Hexagonal CeZnCd from first principles

This crystal was derived from CeCuCd (P-62m) by replacing Cu by Zn.

Our DFT code relaxed the cell in PBEsol, with our DFT code's soft PAW datasets, plane waves to 420 eV, Gaussian smearing of 0.1 eV. That geometry also served for the hybrid HSE06 (our DFT code). A copy was also relaxed with the machine-learned potential MACE-MPA-0.

Computing times, on virtual CPUs of a shared AMD EPYC server
Method | k-points | One run
PBEsol (our DFT code) | 5×5×7 | 1.7 min on 2 CPUs
rMS-RPBEl (VASP) | 5×5×7 | not given
r2SCAN (VASP) | 5×5×7 | not given
HSE06 (our DFT code) | 5×5×7 | 16 min on 12 CPUs
HSE12s (our DFT code) | 5×5×7 | 18 min on 12 CPUs
MACE-MPA-0 | n/a | under 1 s on 1 CPU
One run is the wall time to compute the 9-atom cell from scratch, at fixed geometry with those k-points, plus any analysis of its bands, orbitals and charges, which differs between methods.

HSE06 tends to make a metal's bands too wide and its moments too large, so a GGA is often nearer to measurement. Bulk CeZnCd was computed with parallel spins. At its relaxed geometry under PBEsol, the lower of two antiparallel starts ends within 15 meV per magnetic atom, so the true order is left open.

The crystal is hexagonal (P-62m). Its primitive cell in POSCAR format:
CeZnCd
1.0
7.0864 0 0
-3.5432 6.137 0
0 0 4.5106
Zn Cd Ce
3 3 3
Direct
0 0 0
0.6667 0.3333 0.5
0.3333 0.6667 0.5
0 0.241 0.5
0.241 0 0.5
0.759 0.759 0.5
0 0.5696 0
0.5696 0 0
0.4304 0.4304 0

Property | Method and value
Formation energy (eV/atom) | PBEsol gives −0.194, MACE-MPA-0 gives −0.229
Spin moment per atom (μB) | PBEsol gives 0.17, HSE06 gives 0.38
Volume per atom (Å³) | PBEsol gives 21.80, MACE-MPA-0 gives 23.56
Bulk modulus (GPa) | MACE-MPA-0 gives 49

It has no band gap in PBEsol, and the states at the Fermi level are mainly Ce f. It has none in HSE06 or HSE12s either. With 6×6×9 k-points in place of 5×5×7, PBEsol gives a spin moment per atom of 0.20 μB. PBEsol in the program GPAW has no result, as it didn't converge within the allowed steps.

At 0 K, MACE-MPA-0 finds no imaginary vibration in a supercell of 72 atoms.